Orthorhombic Fe2Bi2Pb4O13 from first principles

The starting structure is that of Pb4Ti2Sb2O13 (Imm2), with Ti replaced by Fe, and Sb replaced by Bi.

VASP relaxed the atoms and the lattice in PBE+U, with PBE PAW potentials (O, Fe_pv, Pb_d, Bi), a 520 eV cutoff, Gaussian smearing of 0.05 eV, U = 5.3 eV on Fe d and 4×4×4 k-points along the computed cell's own vectors. r2SCAN was run once at that geometry, with no U, from the same starting spins. The spins are collinear and spin–orbit coupling is left out, so no moment has an orbital part. An atom's moment is the part within a sphere round it, so the atoms' moments needn't add up to the cell's. In a test, such moments on V to Ni lay typically 0.2 to 0.4 μB from measured ordered moments. In a test, a search of spin orders like the one below ended with antiparallel spins for three in four known antiferromagnets, and with parallel ones for seven in eight ferromagnets.

Computing times, on virtual CPUs of a shared Intel Xeon server
Method | k-points | Work | Runs | Total CPU time
PBE+U (VASP) | 4×4×4 | 1 cell of 21 atoms, relaxed | 5 | 4.1 h
r2SCAN (VASP) | 4×4×4 | 1 cell of 21 atoms, fixed geometry | 1 | 96 min
A total includes any relaxation, mostly from another method's geometry, and further runs for band edges, spin states, other properties or references, whose cells and meshes can differ.

In a metal, r2SCAN tends to overstate moments. The PBE+U formation energy is against the pure elements, each relaxed by the same method but with no U on Fe. It includes the fitted corrections of Wang et al. (2021) that the Materials Project uses: −0.687 eV for each O and −2.256 eV for each Fe. In a test on known compounds, such values lay typically 0.05 eV per atom from measured enthalpies, and over 0.18 in one case of ten. It doesn't show whether the crystal is stable against other compounds.

The crystal is orthorhombic, Imm2 (No. 44), with a = 7.388 Å, b = 7.744 Å, c = 10.887 Å. These and the sites are of the conventional cell, and the computed one has 21 atoms.

Element | Site | Position | Spin moment in PBE+U (μB) | Spin moment in r2SCAN (μB)
O | 8e | 0.2182, 0.3064, 0.2506 | −0.02 | 0.03
O | 2b | 0, 1/2, 0.4573 | 0.02 | 0.03
O | 2b | 0, 1/2, 0.0735 | −0.04 | 0.10
O | 2a | 0, 0, 0.9927 | −0.04 | −0.02
O | 8e | 0.2848, 0.3032, 0.0009 | 0.01 | 0.04
O | 2a | 0, 0, 0.6741 | 0.04 | 0.19
O | 2a | 0, 0, 0.2846 | 0.02 | 0.03
Fe | 4c | 0.2483, 0, 0.6267 | 4.07 | 3.56
Pb | 4c | 0.2545, 0, 0.1233 | 0.00 | 0.01
Pb | 4d | 0, 0.2556, 0.8824 | −0.05 | 0.00
Bi | 4d | 0, 0.2497, 0.3736 | 0.02 | 0.02

Net spin moment of the 21-atom cell: PBE+U gives 8.10 μB, r2SCAN gives 8.00 μB
Formation energy: PBE+U gives −1.401 eV/atom
Volume: PBE+U gives 14.83 Å³ per atom

In PBE+U the state given has parallel spins, and no gap or one of under 0.1 eV. Its spins started with sizes of 5 μB on Fe. The crystal was first relaxed from a start with parallel spins, and one other pattern of signs was then tried at that geometry. The first state is the one given. The other had antiparallel spins that cancel, and lay 84 meV per atom of Fe above it. An order that wasn't tried may lie lower. The relaxation kept the symmetry of the atoms and their starting spins. Any distortions of under 0.02 Å were then averaged out. r2SCAN reached another spin state than PBE+U did.